Relaxed structures: SnCoGe

In SnCoGe, every Co atom was replaced by Cu, Ru or Pt. Each began in the structure of SnCoGe, and the atoms and the lattice relaxed within its symmetry.

SnCoGe (F-43m), relaxed in AM05 (VASP):
{"group": "F-43m", "cell": {"a": 5.864}, "sites": [["Co", "4a", 0, 0, 0], ["Ge", "4d", 0.25, 0.25, 0.75], ["Sn", "4c", 0.25, 0.25, 0.25]]}

SnCoGe (F-43m), relaxed in MS0 (VASP):
{"group": "F-43m", "cell": {"a": 5.859}, "sites": [["Co", "4a", 0, 0, 0], ["Ge", "4d", 0.25, 0.25, 0.75], ["Sn", "4c", 0.25, 0.25, 0.25]]}

SnCoGe (F-43m), relaxed in revTPSS (VASP):
{"group": "F-43m", "cell": {"a": 5.831}, "sites": [["Co", "4a", 0, 0, 0], ["Ge", "4d", 0.25, 0.25, 0.75], ["Sn", "4c", 0.25, 0.25, 0.25]]}

SnCuGe (F-43m), relaxed in AM05 (VASP):
{"group": "F-43m", "cell": {"a": 6.138}, "sites": [["Cu", "4a", 0, 0, 0], ["Ge", "4d", 0.25, 0.25, 0.75], ["Sn", "4c", 0.25, 0.25, 0.25]]}

SnCuGe (F-43m), relaxed in MS0 (VASP):
{"group": "F-43m", "cell": {"a": 6.122}, "sites": [["Cu", "4a", 0, 0, 0], ["Ge", "4d", 0.25, 0.25, 0.75], ["Sn", "4c", 0.25, 0.25, 0.25]]}

SnCuGe (F-43m), relaxed in revTPSS (VASP):
{"group": "F-43m", "cell": {"a": 6.075}, "sites": [["Cu", "4a", 0, 0, 0], ["Ge", "4d", 0.25, 0.25, 0.75], ["Sn", "4c", 0.25, 0.25, 0.25]]}

SnRuGe (F-43m), relaxed in PBEsol (our DFT code):
{"group": "F-43m", "cell": {"a": 6.106}, "sites": [["Ge", "4d", 0.25, 0.25, 0.75], ["Ru", "4a", 0, 0, 0], ["Sn", "4c", 0.25, 0.25, 0.25]]}

SnRuGe (F-43m), relaxed in AM05 (VASP):
{"group": "F-43m", "cell": {"a": 6.095}, "sites": [["Ge", "4d", 0.25, 0.25, 0.75], ["Ru", "4a", 0, 0, 0], ["Sn", "4c", 0.25, 0.25, 0.25]]}

SnRuGe (F-43m), relaxed in MS0 (VASP):
{"group": "F-43m", "cell": {"a": 6.099}, "sites": [["Ge", "4d", 0.25, 0.25, 0.75], ["Ru", "4a", 0, 0, 0], ["Sn", "4c", 0.25, 0.25, 0.25]]}

SnRuGe (F-43m), relaxed in revTPSS (VASP):
{"group": "F-43m", "cell": {"a": 6.082}, "sites": [["Ge", "4d", 0.25, 0.25, 0.75], ["Ru", "4a", 0, 0, 0], ["Sn", "4c", 0.25, 0.25, 0.25]]}

SnPtGe (F-43m), relaxed in AM05 (VASP):
{"group": "F-43m", "cell": {"a": 6.232}, "sites": [["Ge", "4d", 0.25, 0.25, 0.75], ["Pt", "4a", 0, 0, 0], ["Sn", "4c", 0.25, 0.25, 0.25]]}

SnPtGe (F-43m), relaxed in MS0 (VASP):
{"group": "F-43m", "cell": {"a": 6.215}, "sites": [["Ge", "4d", 0.25, 0.25, 0.75], ["Pt", "4a", 0, 0, 0], ["Sn", "4c", 0.25, 0.25, 0.25]]}

SnPtGe (F-43m), relaxed in revTPSS (VASP):
{"group": "F-43m", "cell": {"a": 6.21}, "sites": [["Ge", "4d", 0.25, 0.25, 0.75], ["Pt", "4a", 0, 0, 0], ["Sn", "4c", 0.25, 0.25, 0.25]]}

SnPtGe (F-43m), held on the lattice of SnCoGe, relaxed in r2SCAN (our DFT code):
{"group": "F-43m", "cell": {"a": 5.891}, "sites": [["Ge", "4d", 0.25, 0.25, 0.75], ["Pt", "4a", 0, 0, 0], ["Sn", "4c", 0.25, 0.25, 0.25]]}

SnPtGe (F-43m), held on the lattice of SnCoGe, relaxed in PBEsol (our DFT code):
{"group": "F-43m", "cell": {"a": 5.871}, "sites": [["Ge", "4d", 0.25, 0.25, 0.75], ["Pt", "4a", 0, 0, 0], ["Sn", "4c", 0.25, 0.25, 0.25]]}

SnPtGe (F-43m), held on the lattice of SnCoGe, relaxed in AM05 (VASP):
{"group": "F-43m", "cell": {"a": 5.864}, "sites": [["Ge", "4d", 0.25, 0.25, 0.75], ["Pt", "4a", 0, 0, 0], ["Sn", "4c", 0.25, 0.25, 0.25]]}

SnPtGe (F-43m), held on the lattice of SnCoGe, relaxed in MS0 (VASP):
{"group": "F-43m", "cell": {"a": 5.858}, "sites": [["Ge", "4d", 0.25, 0.25, 0.75], ["Pt", "4a", 0, 0, 0], ["Sn", "4c", 0.25, 0.25, 0.25]]}

SnPtGe (F-43m), held on the lattice of SnCoGe, relaxed in revTPSS (VASP):
{"group": "F-43m", "cell": {"a": 5.831}, "sites": [["Ge", "4d", 0.25, 0.25, 0.75], ["Pt", "4a", 0, 0, 0], ["Sn", "4c", 0.25, 0.25, 0.25]]}
